Relaxed structures: HfCu4Zn

A uniaxial stress strained HfCu4Zn along [110]. Positive strain is tensile. The atoms and the rest of the lattice relaxed, so that the only stress is the imposed one.

HfCu4Zn (F-43m), -0.5% uniaxial strain along [110], relaxed in r2SCAN (VASP):
{"group": "Imm2", "cell": {"a": 4.816, "b": 4.842, "c": 6.86}, "sites": [["Cu", "4c", 0.2491, 0, 0.6247], ["Cu", "4d", 0, 0.249, 0.3751], ["Hf", "2a", 0, 0, 0.9999], ["Zn", "2b", 0, 0.5, 0.7504]]}

HfCu4Zn (F-43m), -0.5% uniaxial strain along [110], relaxed in PBEsol (GPAW):
{"group": "Imm2", "cell": {"a": 4.808, "b": 4.835, "c": 6.85}, "sites": [["Cu", "4c", 0.2492, 0, 0.3753], ["Cu", "4d", 0, 0.249, 0.625], ["Hf", "2a", 0, 0, 0.0001], ["Zn", "2b", 0, 0.5, 0.2495]]}

HfCu4Zn (F-43m), -1% uniaxial strain along [110], relaxed in r2SCAN (VASP):
{"group": "Imm2", "cell": {"a": 4.792, "b": 4.845, "c": 6.876}, "sites": [["Cu", "4c", 0.249, 0, 0.6248], ["Cu", "4d", 0, 0.2487, 0.3748], ["Hf", "2a", 0, 0, 0.9998], ["Zn", "2b", 0, 0.5, 0.7509]]}

HfCu4Zn (F-43m), -1% uniaxial strain along [110], relaxed in PBEsol (GPAW):
{"group": "Imm2", "cell": {"a": 4.784, "b": 4.838, "c": 6.866}, "sites": [["Cu", "4c", 0.249, 0, 0.6248], ["Cu", "4d", 0, 0.2487, 0.3747], ["Hf", "2a", 0, 0, 0.9998], ["Zn", "2b", 0, 0.5, 0.7511]]}

HfCu4Zn (F-43m), -1.5% uniaxial strain along [110], relaxed in r2SCAN (VASP):
{"group": "Imm2", "cell": {"a": 4.768, "b": 4.848, "c": 6.892}, "sites": [["Cu", "4c", 0.2489, 0, 0.6249], ["Cu", "4d", 0, 0.2484, 0.3745], ["Hf", "2a", 0, 0, 0.9997], ["Zn", "2b", 0, 0.5, 0.7515]]}

HfCu4Zn (F-43m), -1.5% uniaxial strain along [110], relaxed in PBEsol (GPAW):
{"group": "Imm2", "cell": {"a": 4.76, "b": 4.841, "c": 6.883}, "sites": [["Cu", "4c", 0.2489, 0, 0.6249], ["Cu", "4d", 0, 0.2484, 0.3744], ["Hf", "2a", 0, 0, 0.9998], ["Zn", "2b", 0, 0.5, 0.7517]]}

HfCu4Zn (F-43m), -1.5% uniaxial strain along [110], other dimensions held, relaxed in r2SCAN (VASP):
{"group": "Imm2", "cell": {"a": 4.768, "b": 4.841, "c": 6.846}, "sites": [["Cu", "4c", 0.2491, 0, 0.6247], ["Cu", "4d", 0, 0.2487, 0.3748], ["Hf", "2a", 0, 0, 0.9998], ["Zn", "2b", 0, 0.5, 0.7512]]}

HfCu4Zn (F-43m), -1.5% uniaxial strain along [110], other dimensions held, relaxed in PBEsol (GPAW):
{"group": "Imm2", "cell": {"a": 4.76, "b": 4.833, "c": 6.834}, "sites": [["Cu", "4c", 0.2491, 0, 0.6247], ["Cu", "4d", 0, 0.2487, 0.3747], ["Hf", "2a", 0, 0, 0.9998], ["Zn", "2b", 0, 0.5, 0.7514]]}
